Relaxed structures: Pb2SnSSe2

In Pb2SnSSe2, every Sn atom was replaced by Ge or Cd. Each began in the structure of Pb2SnSSe2, and the atoms and the lattice relaxed within its symmetry.

Pb2SnSSe2 (I4mm), relaxed in HSE06:
{"group": "I4mm", "cell": {"a": 4.284, "c": 18.395}, "sites": [["Pb", "2a", 0, 0, 0.3314], ["Pb", "2a", 0, 0, 0.6617], ["S", "2a", 0, 0, 0.8435], ["Se", "2a", 0, 0, 0.1717], ["Se", "2a", 0, 0, 0.5019], ["Sn", "2a", 0, 0, 0.9899]]}

Pb2SnSSe2 (I4mm), relaxed in PBEsol:
{"group": "I4mm", "cell": {"a": 4.233, "c": 17.952}, "sites": [["Pb", "2a", 0, 0, 0.3334], ["Pb", "2a", 0, 0, 0.6703], ["S", "2a", 0, 0, 0.837], ["Se", "2a", 0, 0, 0.1632], ["Se", "2a", 0, 0, 0.5002], ["Sn", "2a", 0, 0, 0.9958]]}

Pb2SnSSe2 (I4mm), relaxed in r2SCAN:
{"group": "I4mm", "cell": {"a": 4.287, "c": 18.417}, "sites": [["Pb", "2a", 0, 0, 0.3312], ["Pb", "2a", 0, 0, 0.6618], ["S", "2a", 0, 0, 0.8435], ["Se", "2a", 0, 0, 0.1718], ["Se", "2a", 0, 0, 0.5019], ["Sn", "2a", 0, 0, 0.9898]]}

Pb2GeSSe2 (I4mm), unstable to distortion according to a learned potential, relaxed in PBEsol:
{"group": "I4mm", "cell": {"a": 4.16, "c": 17.853}, "sites": [["Ge", "2a", 0, 0, 0.9898], ["Pb", "2a", 0, 0, 0.3325], ["Pb", "2a", 0, 0, 0.6611], ["S", "2a", 0, 0, 0.8512], ["Se", "2a", 0, 0, 0.1655], ["Se", "2a", 0, 0, 0.5]]}

Pb2GeSSe2 (I4mm), unstable to distortion according to a learned potential, relaxed in r2SCAN:
{"group": "I4mm", "cell": {"a": 4.19, "c": 18.802}, "sites": [["Ge", "2a", 0, 0, 0.9831], ["Pb", "2a", 0, 0, 0.3339], ["Pb", "2a", 0, 0, 0.6509], ["S", "2a", 0, 0, 0.8561], ["Se", "2a", 0, 0, 0.1784], ["Se", "2a", 0, 0, 0.4975]]}

Pb2GeSSe2 (I4mm), held on the lattice of Pb2SnSSe2, relaxed in HSE06:
{"group": "I4mm", "cell": {"a": 4.284, "c": 18.406}, "sites": [["Ge", "2a", 0, 0, 0.9839], ["Pb", "2a", 0, 0, 0.3333], ["Pb", "2a", 0, 0, 0.6546], ["S", "2a", 0, 0, 0.8541], ["Se", "2a", 0, 0, 0.1747], ["Se", "2a", 0, 0, 0.4993]]}

Pb2GeSSe2 (I4mm), held on the lattice of Pb2SnSSe2, relaxed in PBEsol:
{"group": "I4mm", "cell": {"a": 4.229, "c": 17.947}, "sites": [["Ge", "2a", 0, 0, 0.9877], ["Pb", "2a", 0, 0, 0.3326], ["Pb", "2a", 0, 0, 0.6597], ["S", "2a", 0, 0, 0.8514], ["Se", "2a", 0, 0, 0.1684], ["Se", "2a", 0, 0, 0.5001]]}

Pb2GeSSe2 (I4mm), held on the lattice of Pb2SnSSe2, relaxed in r2SCAN:
{"group": "I4mm", "cell": {"a": 4.286, "c": 18.42}, "sites": [["Ge", "2a", 0, 0, 0.9835], ["Pb", "2a", 0, 0, 0.3331], ["Pb", "2a", 0, 0, 0.655], ["S", "2a", 0, 0, 0.8538], ["Se", "2a", 0, 0, 0.175], ["Se", "2a", 0, 0, 0.4996]]}
